Relaxed structures: CaMgNi4

In CaMgNi4, every Mg atom was replaced by Al or Hg. Each began in the structure of CaMgNi4, and the atoms and the lattice relaxed within its symmetry.

CaMgNi4 (F-43m), relaxed in r2SCAN (our DFT code):
{"group": "F-43m", "cell": {"a": 6.937}, "sites": [["Ca", "4a", 0, 0, 0], ["Mg", "4c", 0.25, 0.25, 0.25], ["Ni", "16e", 0.1242, 0.1242, 0.6242]]}

CaMgNi4 (F-43m), relaxed in OFR2 (VASP):
{"group": "F-43m", "cell": {"a": 6.906}, "sites": [["Ca", "4a", 0, 0, 0], ["Mg", "4c", 0.25, 0.25, 0.25], ["Ni", "16e", 0.1242, 0.1242, 0.6242]]}

CaMgNi4 (F-43m), relaxed in LAK (VASP):
{"group": "F-43m", "cell": {"a": 7.059}, "sites": [["Ca", "4a", 0, 0, 0], ["Mg", "4c", 0.25, 0.25, 0.25], ["Ni", "16e", 0.1239, 0.1239, 0.6239]]}

CaMgNi4 (F-43m), relaxed in HSE06 (our DFT code):
{"group": "F-43m", "cell": {"a": 6.963}, "sites": [["Ca", "4a", 0, 0, 0], ["Mg", "4c", 0.25, 0.25, 0.25], ["Ni", "16e", 0.1239, 0.1239, 0.6239]]}

CaMgNi4 (F-43m), relaxed in HSEsol (our DFT code):
{"group": "F-43m", "cell": {"a": 6.881}, "sites": [["Ca", "4a", 0, 0, 0], ["Mg", "4c", 0.25, 0.25, 0.25], ["Ni", "16e", 0.1239, 0.1239, 0.6239]]}

CaMgNi4 (F-43m), relaxed in LDA (CP2K):
{"group": "F-43m", "cell": {"a": 6.825}, "sites": [["Ca", "4a", 0, 0, 0], ["Mg", "4c", 0.25, 0.25, 0.25], ["Ni", "16e", 0.1244, 0.1244, 0.6244]]}

CaAlNi4 (F-43m), relaxed in PBEsol (our DFT code):
{"group": "F-43m", "cell": {"a": 6.814}, "sites": [["Al", "4c", 0.25, 0.25, 0.25], ["Ca", "4a", 0, 0, 0], ["Ni", "16e", 0.1237, 0.1237, 0.6237]]}

CaAlNi4 (F-43m), relaxed in OFR2 (VASP):
{"group": "F-43m", "cell": {"a": 6.819}, "sites": [["Al", "4c", 0.25, 0.25, 0.25], ["Ca", "4a", 0, 0, 0], ["Ni", "16e", 0.1236, 0.1236, 0.6236]]}

CaAlNi4 (F-43m), relaxed in LAK (VASP):
{"group": "F-43m", "cell": {"a": 6.956}, "sites": [["Al", "4c", 0.25, 0.25, 0.25], ["Ca", "4a", 0, 0, 0], ["Ni", "16e", 0.1234, 0.1234, 0.6234]]}

CaAlNi4 (F-43m), relaxed in HSE06 (our DFT code):
{"group": "F-43m", "cell": {"a": 6.862}, "sites": [["Al", "4c", 0.25, 0.25, 0.25], ["Ca", "4a", 0, 0, 0], ["Ni", "16e", 0.1234, 0.1234, 0.6234]]}

CaAlNi4 (F-43m), relaxed in HSEsol (our DFT code):
{"group": "F-43m", "cell": {"a": 6.785}, "sites": [["Al", "4c", 0.25, 0.25, 0.25], ["Ca", "4a", 0, 0, 0], ["Ni", "16e", 0.1234, 0.1234, 0.6234]]}

CaAlNi4 (F-43m), relaxed in LDA (CP2K):
{"group": "F-43m", "cell": {"a": 6.725}, "sites": [["Al", "4c", 0.25, 0.25, 0.25], ["Ca", "4a", 0, 0, 0], ["Ni", "16e", 0.1238, 0.1238, 0.6238]]}

CaHgNi4 (F-43m), spin-polarized, relaxed in PBEsol (our DFT code):
{"group": "F-43m", "cell": {"a": 6.927}, "sites": [["Ca", "4a", 0, 0, 0], ["Hg", "4c", 0.25, 0.25, 0.25], ["Ni", "16e", 0.1245, 0.1245, 0.6245]]}

CaHgNi4 (F-43m), spin-polarized, relaxed in OFR2 (VASP):
{"group": "F-43m", "cell": {"a": 6.94}, "sites": [["Ca", "4a", 0, 0, 0], ["Hg", "4c", 0.25, 0.25, 0.25], ["Ni", "16e", 0.1244, 0.1244, 0.6244]]}

CaHgNi4 (F-43m), spin-polarized, relaxed in LAK (VASP) (doubtful: the cells may be in different spin or electronic states, so their differences needn't come from the stated change):
{"group": "F-43m", "cell": {"a": 7.16}, "sites": [["Ca", "4a", 0, 0, 0], ["Hg", "4c", 0.25, 0.25, 0.25], ["Ni", "16e", 0.1243, 0.1243, 0.6243]]}

CaHgNi4 (F-43m), spin-polarized, relaxed in HSE06 (our DFT code) (doubtful: the cells may be in different spin or electronic states, so their differences needn't come from the stated change):
{"group": "F-43m", "cell": {"a": 7.058}, "sites": [["Ca", "4a", 0, 0, 0], ["Hg", "4c", 0.25, 0.25, 0.25], ["Ni", "16e", 0.1236, 0.1236, 0.6236]]}

CaHgNi4 (F-43m), spin-polarized, relaxed in HSEsol (our DFT code) (doubtful: the cells may be in different spin or electronic states, so their differences needn't come from the stated change):
{"group": "F-43m", "cell": {"a": 6.949}, "sites": [["Ca", "4a", 0, 0, 0], ["Hg", "4c", 0.25, 0.25, 0.25], ["Ni", "16e", 0.124, 0.124, 0.624]]}

CaHgNi4 (F-43m), spin-polarized, relaxed in LDA (CP2K):
{"group": "F-43m", "cell": {"a": 6.845}, "sites": [["Ca", "4a", 0, 0, 0], ["Hg", "4c", 0.25, 0.25, 0.25], ["Ni", "16e", 0.1244, 0.1244, 0.6244]]}

CaAlNi4 (F-43m), held on the lattice of CaMgNi4, relaxed in r2SCAN (our DFT code):
{"group": "F-43m", "cell": {"a": 6.937}, "sites": [["Al", "4c", 0.25, 0.25, 0.25], ["Ca", "4a", 0, 0, 0], ["Ni", "16e", 0.1234, 0.1234, 0.6234]]}

CaAlNi4 (F-43m), held on the lattice of CaMgNi4, relaxed in PBEsol (our DFT code):
{"group": "F-43m", "cell": {"a": 6.905}, "sites": [["Al", "4c", 0.25, 0.25, 0.25], ["Ca", "4a", 0, 0, 0], ["Ni", "16e", 0.1236, 0.1236, 0.6236]]}

CaAlNi4 (F-43m), held on the lattice of CaMgNi4, relaxed in OFR2 (VASP):
{"group": "F-43m", "cell": {"a": 6.906}, "sites": [["Al", "4c", 0.25, 0.25, 0.25], ["Ca", "4a", 0, 0, 0], ["Ni", "16e", 0.1235, 0.1235, 0.6235]]}

CaAlNi4 (F-43m), held on the lattice of CaMgNi4, relaxed in LAK (VASP):
{"group": "F-43m", "cell": {"a": 7.058}, "sites": [["Al", "4c", 0.25, 0.25, 0.25], ["Ca", "4a", 0, 0, 0], ["Ni", "16e", 0.1233, 0.1233, 0.6233]]}

CaAlNi4 (F-43m), held on the lattice of CaMgNi4, relaxed in HSE06 (our DFT code):
{"group": "F-43m", "cell": {"a": 6.963}, "sites": [["Al", "4c", 0.25, 0.25, 0.25], ["Ca", "4a", 0, 0, 0], ["Ni", "16e", 0.1232, 0.1232, 0.6232]]}

CaAlNi4 (F-43m), held on the lattice of CaMgNi4, relaxed in HSEsol (our DFT code):
{"group": "F-43m", "cell": {"a": 6.881}, "sites": [["Al", "4c", 0.25, 0.25, 0.25], ["Ca", "4a", 0, 0, 0], ["Ni", "16e", 0.1233, 0.1233, 0.6233]]}

CaAlNi4 (F-43m), held on the lattice of CaMgNi4, relaxed in LDA (CP2K):
{"group": "F-43m", "cell": {"a": 6.825}, "sites": [["Al", "4c", 0.25, 0.25, 0.25], ["Ca", "4a", 0, 0, 0], ["Ni", "16e", 0.1236, 0.1236, 0.6236]]}
